Relaxed structures: TiMoC2

In TiMoC2, every Ti atom was replaced by Cr, Zr or Hf. Each began in the structure of TiMoC2, and the atoms and the lattice relaxed within its symmetry.

ZrMoC2 (R-3m), unstable to distortion according to a learned potential, relaxed in PBE (GPAW):
{"group": "R-3m", "cell": {"a": 3.189, "c": 15.666}, "sites": [["C", "6c", 0, 0, 0.245], ["Mo", "3b", 0, 0, 0.5], ["Zr", "3a", 0, 0, 0]]}

HfMoC2 (R-3m), unstable to distortion according to a learned potential, relaxed in PBE (GPAW):
{"group": "R-3m", "cell": {"a": 3.175, "c": 15.633}, "sites": [["C", "6c", 0, 0, 0.246], ["Hf", "3a", 0, 0, 0], ["Mo", "3b", 0, 0, 0.5]]}

HfMoC2 (R-3m), held on the lattice of TiMoC2, relaxed in PBE (GPAW):
{"group": "R-3m", "cell": {"a": 3.058, "c": 15.137}, "sites": [["C", "6c", 0, 0, 0.246], ["Hf", "3a", 0, 0, 0], ["Mo", "3b", 0, 0, 0.5]]}
